Trigonal Zr2Mo3C3Sn2 from first principles

Zr2Mo3C3Sn2 was modelled from Ge2Si3C3Sn2 (P3m1; itself made from SiC by substitution) by replacing Si by Mo, then replacing Ge by Zr.

Structure relaxed by rev-vdW-DF2 in the program VASP.

Computing times, on virtual CPUs of a shared server
Method | k-points | One run
rev-vdW-DF2 (VASP) | 10×10×2 | 3 min on 8 CPUs
One run is the wall time to compute the 10-atom cell from scratch, at fixed geometry with those k-points, plus any analysis of its bands, orbitals and charges, which differs between methods.

A machine-learned potential finds that this structure, once disturbed, distorts and gains at least 112 meV per atom. The density of states is a broadened average over interpolated bands, and can be 20% or more from the value at the Fermi level itself. The formation energy's elemental references include diamond-cubic C.

The crystal is trigonal (P3m1). Its primitive cell in extended XYZ format, in Å:
10
Lattice="3.3505 0 0 -1.6753 2.9017 0 0 0 18.506" pbc="T T T"
C 1.675 0.967 7.733
C 0 0 9.893
C 0 1.934 12.405
Mo 0 0 7.671
Mo 1.675 0.967 5.549
Mo 0 1.934 10.494
Zr 0 0 16.533
Zr 0 1.934 3.516
Sn 0 0 13.585
Sn 0 1.934 0.523

Property | rev-vdW-DF2
Formation energy (eV/atom) | 0.452
Volume per atom (Å³) | 17.99
Density of states at E_F (states/eV per atom) | 0.67

It has no band gap in rev-vdW-DF2, and the states at the Fermi level are mainly Mo d and Zr d.

In rev-vdW-DF2 it is unstable against its elements.